Computed properties of Zr2TiFe2Cu (I4/mmm)

This crystal was derived from Zr3Fe2Cu (P4/mmm) by replacing 33.3% of the Zr by Ti in an ordered pattern.

We optimised the atoms and lattice with plane-wave r2SCAN in VASP, keeping the symmetry. For comparison we relaxed it with PBEsol (VASP) and the machine-learned potential PET-OMat-S.

Computing times, on virtual CPUs of a shared Intel Xeon server
Method | k-points | One run
r2SCAN (VASP) | 7×7×7 | not given
PBEsol (VASP) | 7×7×7 | not given
MS2 (GPAW) | 7×7×7 | 42 min on 8 CPUs
PET-OMat-S | n/a | under 1 s on 1 CPU
One run is the wall time to compute the 12-atom cell from scratch, at fixed geometry with those k-points, plus any analysis of its bands, orbitals and charges, which differs between methods.

The properties listed below are for a state with no moment on Fe. Optical values are for the mean permittivity over polarisations, from direct transitions, broadened by 0.1 eV or more, and lack excitons, local fields and phonons. They have a k-mesh of their own (10×10×10), which can leave them a few per cent off. Free electrons have Gaussian fillings of 0.2 eV here, and an assumed damping of 0.1 eV. In tests on known metals, the reflectance of orange or red light was typically 5 points off, but up to 30 in coloured ones such as copper and gold. In tests on known crystals, the index and extinction at 193 nm were typically 0.1 off, and at times 0.6.

Property | r2SCAN | PBEsol | PET-OMat-S
Formation energy (eV/atom) | −0.041 | −0.206 | −0.188
Volume per atom (Å³) | 15.29 | 14.89 | 15.52
Reflectance at 589 nm (%) | 52.7 | 56.5 | n/a
Refractive index at 589 nm | 3.57 | 3.51 | n/a
Extinction coefficient at 193 nm | 2.55 | 2.48 | n/a
Bulk modulus (GPa) | n/a | n/a | 132

It has no band gap in r2SCAN, and the states at the Fermi level are mainly Fe d, Ti d and Zr d.

At 0 K, PET-OMat-S finds no imaginary vibration in a supercell of 48 atoms. Its r2SCAN energy of mixing from Zr3Fe2Cu and Ti3Fe2Cu in the P4/mmm structure is +40 meV/atom.

The crystal is tetragonal (I4/mmm). Its primitive cell in POSCAR format:
Zr2TiFe2Cu
1.0
-3.0928 3.0928 0
-3.0928 -3.0928 0
3.0928 0 9.5878
Fe Cu Zr Ti
4 2 4 2
Direct
0.0849 0.5849 0.1698
0.5849 0.0849 0.1698
0.4151 0.9151 0.8302
0.9151 0.4151 0.8302
0.25 0.75 0.5
0.75 0.25 0.5
0 0 0
0.5 0.5 0
0.6666 0.6666 0.3332
0.3334 0.3334 0.6668
0.159 0.159 0.318
0.841 0.841 0.682